Relaxed structures: Na2PtS2

In Na2PtS2, one S atom in 12 (7-fold site) was replaced by Cl or Te. All runs used one cell of 30 atoms, in which the atoms and the lattice relaxed.

Cl substituting for S (7-fold site) in Na2PtS2 (Cmc21), 1 in 12, spin-polarized, relaxed in r2SCAN:
30
Lattice="5.3755 5.1854 0.0387 -5.3755 5.1854 0.0387 0 0.081 10.8373" pbc="T T T"
Na 0.009 0.685 0.032
Na -1.801 5.87 0.071
Na -0.064 3.381 2.336
Na -1.728 8.567 2.375
Na 1.792 8.641 2.49
Cl 1.792 5.558 2.712
S 0.033 0.547 2.846
S -1.824 5.733 2.885
Pt -3.584 6.649 4.161
Pt -0.072 6.66 4.193
Pt 3.655 6.66 4.193
S 0.043 2.365 5.407
S 1.792 7.506 5.393
S -1.835 7.551 5.445
Na -1.813 4.523 5.475
Na 1.792 4.598 5.488
Na 0.022 9.708 5.513
Na -1.796 1.857 7.743
Na 1.792 1.842 7.812
Na 0.004 7.043 7.782
S -1.788 4.727 8.289
S 1.792 4.721 8.294
S -0.004 9.912 8.328
Pt -0.002 3.844 9.563
Pt 3.585 3.844 9.563
Pt -3.584 3.85 9.555
S -1.802 2.972 10.838
S 1.792 2.966 10.831
Na 1.792 5.971 10.813
S 0.01 8.158 10.876

Cl substituting for S (7-fold site) in Na2PtS2 (Cmc21), 1 in 12, spin-polarized, relaxed in PBEsol:
30
Lattice="5.3615 5.1704 0.0378 -5.3615 5.1704 0.0378 0 0.0791 10.8159" pbc="T T T"
Na 0.011 0.706 0.022
Na -1.799 5.877 0.06
Na -0.07 3.403 2.341
Na -3.574 3.48 2.443
Na -1.718 8.573 2.379
Cl 1.787 5.635 2.739
S 0.032 0.578 2.829
S -1.819 5.748 2.867
Pt -3.574 6.63 4.147
Pt -0.064 6.628 4.165
Pt 3.638 6.628 4.165
S 0.029 2.317 5.389
S 1.787 7.447 5.382
S -1.816 7.487 5.427
Na -1.81 4.488 5.458
Na 1.787 4.55 5.485
Na 0.023 9.658 5.496
Na -1.791 1.821 7.735
Na 1.787 1.804 7.802
Na 0.004 6.991 7.773
S -1.781 4.674 8.269
S 1.787 4.667 8.279
S -0.006 9.844 8.307
Pt -3.574 3.836 9.535
Pt -0.002 3.83 9.549
Pt 3.576 3.83 9.549
S -1.799 2.993 10.82
S 1.787 2.996 10.828
Na 1.787 5.973 10.782
S 0.012 8.164 10.858

Cl substituting for S (7-fold site) in Na2PtS2 (Cmc21), 1 in 12, spin-polarized, relaxed in r2SCAN+rVV10:
30
Lattice="5.3611 5.1439 0.0396 -5.3611 5.1439 0.0396 0 0.0829 10.7401" pbc="T T T"
Na 0.009 0.671 0.026
Na -1.796 5.815 0.066
Na -0.063 3.366 2.319
Na -1.724 8.51 2.359
Na 1.787 8.569 2.461
Cl 1.787 5.517 2.687
S 0.031 0.542 2.809
S -1.818 5.686 2.849
Pt -3.574 6.605 4.124
Pt -0.07 6.615 4.157
Pt 3.644 6.615 4.157
S 0.042 2.363 5.368
Na -1.809 4.497 5.422
Na 1.787 4.57 5.431
S -1.829 7.507 5.408
S 1.787 7.462 5.359
Na 0.022 9.64 5.462
Na -1.791 1.838 7.675
Na 1.787 1.823 7.743
Na 0.004 6.982 7.715
S -1.782 4.694 8.207
S 1.787 4.685 8.213
S -0.005 9.837 8.247
Pt -3.574 3.814 9.47
Pt -0.001 3.807 9.481
Pt 3.576 3.807 9.481
Na 1.787 5.915 10.718
S -1.799 2.934 10.754
S 1.787 2.93 10.751
S 0.012 8.078 10.793

Te substituting for S (7-fold site) in Na2PtS2 (Cmc21), 1 in 12, relaxed in r2SCAN:
30
Lattice="5.3763 5.2309 -0.0025 -5.3763 5.2309 -0.0025 0 -0.0053 11.019" pbc="T T T"
Na -0.023 0.699 0.033
Na -1.769 5.93 0.03
Na -0.102 3.291 2.337
Na -1.69 8.522 2.335
Na -3.584 3.58 2.39
Te 1.792 5.723 2.676
S 0.038 0.554 2.964
S -1.83 5.785 2.961
Pt -0.056 6.674 4.234
Pt 3.64 6.674 4.234
Pt -3.584 6.653 4.266
S 1.792 7.514 5.462
S 0.021 2.294 5.583
Na -1.794 4.509 5.561
Na 1.792 4.502 5.566
S -1.813 7.525 5.581
Na 0.002 9.739 5.559
Na -1.77 1.803 7.855
Na -0.022 7.034 7.853
Na 1.792 1.778 7.95
S 1.792 4.674 8.343
S -1.807 4.691 8.404
S 0.015 9.922 8.402
Pt 0 3.812 9.645
Pt 3.584 3.812 9.645
Pt -3.584 3.818 9.692
Na 1.792 6.042 10.714
S 1.792 2.895 10.889
S -1.765 2.965 10.962
S -0.027 8.195 10.96

Te substituting for S (7-fold site) in Na2PtS2 (Cmc21), 1 in 12, relaxed in PBEsol:
30
Lattice="5.3629 5.2224 -0.0014 -5.3629 5.2224 -0.0014 0 -0.003 10.9676" pbc="T T T"
Na -0.024 0.718 0.03
Na -1.764 5.94 0.028
Na -0.099 3.321 2.341
Na -1.688 8.544 2.339
Na -3.575 3.606 2.384
Te 1.788 5.758 2.648
S 0.035 0.588 2.949
S -1.823 5.81 2.947
Pt -3.575 6.647 4.247
Pt -0.056 6.672 4.217
Pt 3.631 6.672 4.217
S 1.788 7.479 5.438
Na -1.789 4.485 5.529
Na 1.788 4.481 5.525
Na 0.002 9.707 5.528
S 0.023 2.266 5.56
S -1.811 7.488 5.558
Na -1.765 1.77 7.823
Na -0.022 6.992 7.821
Na 1.788 1.744 7.923
S 1.788 4.624 8.299
S -1.803 4.645 8.363
S 0.016 9.867 8.362
Pt 0 3.801 9.601
Pt 3.575 3.801 9.601
Pt -3.575 3.807 9.652
Na 1.788 6.044 10.646
S 1.788 2.93 10.853
S -1.761 2.985 10.917
S -0.026 8.207 10.916

Te substituting for S (7-fold site) in Na2PtS2 (Cmc21), 1 in 12, relaxed in r2SCAN+rVV10:
30
Lattice="5.361 5.1931 -0.0023 -5.361 5.1931 -0.0023 0 -0.0047 10.9128" pbc="T T T"
Na -0.024 0.686 0.035
Na -1.763 5.879 0.032
Na -0.105 3.274 2.319
Na -1.682 8.467 2.317
Na -3.574 3.553 2.362
Te 1.787 5.678 2.641
S 0.035 0.544 2.925
S -1.822 5.737 2.923
Pt -3.574 6.612 4.223
Pt -0.055 6.634 4.195
Pt 3.629 6.634 4.195
S 1.787 7.478 5.422
S 0.023 2.296 5.538
Na -1.789 4.485 5.503
Na 1.787 4.48 5.503
S -1.81 7.489 5.536
Na 0.002 9.678 5.501
Na -1.768 1.784 7.783
Na -0.019 6.977 7.781
Na 1.787 1.759 7.873
S 1.787 4.64 8.25
S -1.801 4.662 8.315
S 0.014 9.855 8.313
Pt -3.574 3.785 9.601
Pt 0 3.778 9.553
Pt 3.574 3.778 9.553
Na 1.787 5.991 10.604
S 1.787 2.86 10.798
S -1.761 2.928 10.868
S -0.026 8.121 10.866
